Relaxed structures: Sc2AsSb

Biaxial strain was applied to Sc2AsSb in the (10-10) plane. Positive strain is tensile. Indices refer to the conventional cell of the ordered crystal (R-3m). The atoms and the rest of the lattice relaxed, so that the only stress is the imposed one.

Sc2AsSb (R-3m), -0.75% biaxial strain in the (10-10) plane, relaxed in r2SCAN (VASP):
{"group": "C2/m", "cell": {"a": 6.963, "b": 3.967, "c": 6.974, "beta": 109.23}, "sites": [["As", "2d", 0, 0.5, 0.5], ["Sb", "2a", 0, 0, 0], ["Sc", "4i", 0.2428, 0, 0.7295]]}

Sc2AsSb (R-3m), -0.75% biaxial strain in the (10-10) plane, relaxed in PBEsol (VASP):
{"group": "C2/m", "cell": {"a": 6.871, "b": 3.911, "c": 6.897, "beta": 109.11}, "sites": [["As", "2d", 0, 0.5, 0.5], ["Sb", "2a", 0, 0, 0], ["Sc", "4i", 0.2425, 0, 0.7284]]}

Sc2AsSb (R-3m), -0.75% biaxial strain in the (10-10) plane, relaxed in mBEEF (VASP) (doubtful: the differences between the cells may be largely numerical noise or rounding):
{"group": "C2/m", "cell": {"a": 6.94, "b": 3.955, "c": 6.98, "beta": 109.14}, "sites": [["As", "2d", 0, 0.5, 0.5], ["Sb", "2a", 0, 0, 0], ["Sc", "4i", 0.2427, 0, 0.7297]]}

Sc2AsSb (R-3m), +0.75% biaxial strain in the (10-10) plane, relaxed in r2SCAN (VASP):
{"group": "C2/m", "cell": {"a": 6.883, "b": 4.027, "c": 7.074, "beta": 109.12}, "sites": [["As", "2d", 0, 0.5, 0.5], ["Sb", "2a", 0, 0, 0], ["Sc", "4i", 0.2434, 0, 0.7293]]}

Sc2AsSb (R-3m), +0.75% biaxial strain in the (10-10) plane, relaxed in PBEsol (VASP):
{"group": "C2/m", "cell": {"a": 6.779, "b": 3.97, "c": 7.001, "beta": 109.1}, "sites": [["As", "2d", 0, 0.5, 0.5], ["Sb", "2a", 0, 0, 0], ["Sc", "4i", 0.243, 0, 0.7282]]}

Sc2AsSb (R-3m), +1.5% biaxial strain in the (10-10) plane, relaxed in r2SCAN (VASP):
{"group": "C2/m", "cell": {"a": 6.845, "b": 4.057, "c": 7.124, "beta": 109.05}, "sites": [["As", "2d", 0, 0.5, 0.5], ["Sb", "2a", 0, 0, 0], ["Sc", "4i", 0.2437, 0, 0.7292]]}

Sc2AsSb (R-3m), +1.5% biaxial strain in the (10-10) plane, relaxed in PBEsol (VASP):
{"group": "C2/m", "cell": {"a": 6.733, "b": 4.0, "c": 7.052, "beta": 109.09}, "sites": [["As", "2d", 0, 0.5, 0.5], ["Sb", "2a", 0, 0, 0], ["Sc", "4i", 0.2432, 0, 0.728]]}

Sc2AsSb (R-3m), +1.5% biaxial strain in the (10-10) plane, other dimensions held, relaxed in r2SCAN (VASP):
{"group": "C2/m", "cell": {"a": 6.923, "b": 4.057, "c": 7.118, "beta": 108.92}, "sites": [["As", "2d", 0, 0.5, 0.5], ["Sb", "2a", 0, 0, 0], ["Sc", "4i", 0.2434, 0, 0.7293]]}

Sc2AsSb (R-3m), +1.5% biaxial strain in the (10-10) plane, other dimensions held, relaxed in PBEsol (VASP):
{"group": "C2/m", "cell": {"a": 6.825, "b": 4.0, "c": 7.042, "beta": 108.85}, "sites": [["As", "2d", 0, 0.5, 0.5], ["Sb", "2a", 0, 0, 0], ["Sc", "4i", 0.2429, 0, 0.7282]]}
